CuAl5 (Amm2)

The starting structure is that of Al (P6_3/mmc), with 1/6 of the Al replaced by Cu in one ordered arrangement.

How was it computed?
GPAW relaxed the cell in PBEsol, with GPAW's PBE PAW data sets, plane waves to 600 eV, Gaussian smearing of 0.1 eV. A copy was also relaxed with the machine-learned potential MACE-MPA-0.

Computing times, on virtual CPUs of a shared server
Method | k-points | One run
PBEsol (GPAW) | 13×8×13 | 3 min on 6 CPUs
r2SCAN (VASP) | 13×8×13 | not given
MACE-MPA-0 | n/a | under 1 s on 1 CPU
One run is the wall time to compute the 6-atom cell from scratch, at fixed geometry with those k-points, plus any analysis of its bands, orbitals and charges, which differs between methods.

A machine-learned potential finds that this structure, once disturbed, distorts and gains at least 42 meV per atom. The density of states is a broadened average over interpolated bands, and can be 20% or more from the value at the Fermi level itself.

Where are the atoms?
The crystal is orthorhombic, Amm2 (No. 38), with a = 4.495 Å, b = 2.835 Å, c = 14.461 Å. Its sites are Al 2a (0, 0, 0.5549), 2b (1/2, 0, 0.1174), 2a (0, 0, 0.2281), 2a (0, 0, 0.8875), 2b (1/2, 0, 0.4364); Cu 2b (1/2, 0, 0.7757).

What does the calculation predict?
Property | Method and value
Formation energy (eV/atom) | PBEsol gives 0.015, MACE-MPA-0 gives 0.004
Volume per atom (Å³) | PBEsol gives 15.35, MACE-MPA-0 gives 15.58
Density of states at E_F (states/eV per atom) | PBEsol gives 0.40

It has no band gap in PBEsol, and the states at the Fermi level are mainly Al p and Al s.

What is known of its stability?
At 0 K, MACE-MPA-0 finds almost no stiffness against one strain.